Crystal record: La2FeIr4Sn3 (P-4m2)

La2FeIr4Sn3 was built from La2FeIr4Ge3 (P-4m2) by replacing Ge by Sn.

How was it computed?
Our DFT code relaxed the cell in PBEsol, with our DFT code's soft PAW datasets, plane waves to 420 eV, Gaussian smearing of 0.1 eV. A copy was also relaxed with the hybrid HSE06 (our DFT code), the machine-learned potential PET-OMat-S and r2SCAN (our DFT code).

Computing times, on virtual CPUs of a shared AMD EPYC server
Method | k-points | One run
PBEsol (our DFT code) | 8×8×3 | 84 s on 1 CPU
r2SCAN (our DFT code) | 8×8×3 | 1.8 min on 1 CPU
mBEEF (VASP) | 8×8×3 | not given
HSE06 (our DFT code) | 8×8×3 | 78 s on 16 CPUs
PET-OMat-S | n/a | under 1 s on 1 CPU
PBEsol+DMFT (w2dynamics) | 8×8×4 | not given
One run is the wall time to compute the 10-atom cell from scratch, at fixed geometry with those k-points, plus any analysis of its bands, orbitals and charges, which differs between methods. DMFT's k-points and times are for primitive cells, which can have fewer atoms, and one run covers its bands and all the iterations of its loop.

HSE06 tends to make a metal's bands too wide and its moments too large, so a GGA is often nearer to measurement. The density of states is a broadened average over interpolated bands, and can be 20% or more from the value at the Fermi level itself. Bulk La2FeIr4Sn3 was computed with parallel spins. At its relaxed geometry under PBEsol, the lower of two antiparallel starts ends within 15 meV per magnetic atom, so the true order is left open.

Where are the atoms?
The crystal is tetragonal (P-4m2). Its primitive cell in fractional coordinates:
a, b, c = 4.329, 4.329, 10.953 Å; α, β, γ = 90°, 90°, 90°
Fe 0 0 0
Sn 0.5 0.5 0
Sn 0 0.5 0.6332
Sn 0.5 0 0.3668
La 0 0.5 0.2418
La 0.5 0 0.7582
Ir 0.5 0.5 0.5
Ir 0 0 0.5
Ir 0 0.5 0.8702
Ir 0.5 0 0.1298

What does the calculation predict?
Property | PBEsol | HSE06 | PET-OMat-S | r2SCAN
Formation energy (eV/atom) | −0.452 | −0.642 | −0.486 | −0.569
Spin moment per atom (μB) | 0.27 | 0.31 | n/a | 0.30
Volume per atom (Å³) | 20.53 | 20.97 | 21.38 | 21.08
Bulk modulus (GPa) | 142 | n/a | 124 | 138
Density of states at E_F (states/eV per atom) | 0.72 | 0.51 | n/a | 0.73
Shear modulus (GPa) | 37 | n/a | 29 | 35

It has no band gap in PBEsol. It has none in HSE06 either. Dynamical mean-field theory (PBEsol+DMFT in w2dynamics; U = 6.6 eV and J = 0.82 eV on Fe d; no 4f states) describes the paramagnet at 600 K. Such results depend on U and J. The paramagnet is a bad metal, in which d electrons of Fe scatter too strongly to form quasiparticles, so it has no mass enhancement. It has unscreened d moments of up to 2.5 μB.

What is known of its stability?
At 0 K, PBEsol finds no imaginary vibration at the zone centre.